Monoclinic Tl2CuVO4 from first principles

The starting structure is that of Tl2CuAsO4 (P21), with As replaced by V.

Method
VASP relaxed the atoms and the lattice in PBE+U, with PBE PAW potentials (O, V_pv, Cu, Tl_d), a 520 eV cutoff, Gaussian smearing of 0.05 eV, U = 3.25 eV on V d and 4×4×3 k-points along the computed cell's own vectors. r2SCAN was run once at that geometry, with no U, from the same starting spins. The spins are collinear and spin–orbit coupling is left out, so no moment has an orbital part. An atom's moment is the part within a sphere round it, so the atoms' moments needn't add up to the cell's.

Computing times, on virtual CPUs of a shared Intel Xeon server
Method | k-points | Work | Runs | Total CPU time
PBE+U (VASP) | 4×4×3 | 1 cell of 16 atoms, relaxed | 6 | 94 min
r2SCAN (VASP) | 4×4×3 | 1 cell of 16 atoms, fixed geometry | 1 | 43 min
A total includes any relaxation, mostly from another method's geometry, and further runs for band edges, spin states, other properties or references, whose cells and meshes can differ.

The atoms moved far, or the cell changed much in shape, as it relaxed. So its bonds may not be those of the starting structure. The PBE+U formation energy is against the pure elements, each relaxed by the same method but with no U on V. It includes the fitted corrections of Wang et al. (2021) that the Materials Project uses: −0.687 eV for each O and −1.700 eV for each V. In a test on known compounds, such values lay typically 0.05 eV per atom from measured enthalpies, and over 0.18 in one case of ten. It doesn't show whether the crystal is stable against other compounds.

Structure
The crystal is monoclinic, P21 (No. 4), with a = 6.490 Å, b = 6.080 Å, c = 8.108 Å, β = 98.9°. These and the sites are of the conventional cell, and the computed one has 16 atoms.

Element | Site | Position | Spin moment in PBE+U (μB) | Spin moment in r2SCAN (μB)
O | 2a | 0.2859, 0.3076, 0.8077 | 0.00 | 0.00
O | 2a | 0.1645, 0.0683, 0.5144 | 0.00 | 0.00
O | 2a | 0.5381, 0.3641, 0.2387 | 0.00 | 0.00
O | 2a | 0.9706, 0.4209, 0.1920 | 0.00 | 0.00
V | 2a | 0.2369, 0.0344, 0.7268 | 0.00 | 0.00
Cu | 2a | 0.4215, 0.3321, 0.0210 | 0.00 | 0.00
Tl | 2a | 0.1033, 0.0207, 0.1694 | 0.00 | 0.00
Tl | 2a | 0.2696, 0.4993, 0.4803 | 0.00 | 0.00

Results
Net spin moment of the 16-atom cell: PBE+U gives 0.00 μB, r2SCAN gives 0.01 μB
Formation energy: PBE+U gives −1.594 eV/atom
Volume: PBE+U gives 19.75 Å³ per atom

In PBE+U the state given has no atom with a moment of 0.1 μB or more, and a gap at the computed k-points. Its spins started with sizes of 3 μB on V and 1 μB on Cu. The crystal was first relaxed from a start with parallel spins, and one other pattern of signs was then tried at that geometry. That ended with much the same moments as the first. An order that wasn't tried may lie lower. The relaxation kept the symmetry of the atoms and their starting spins. Any distortions of under 0.02 Å were then averaged out.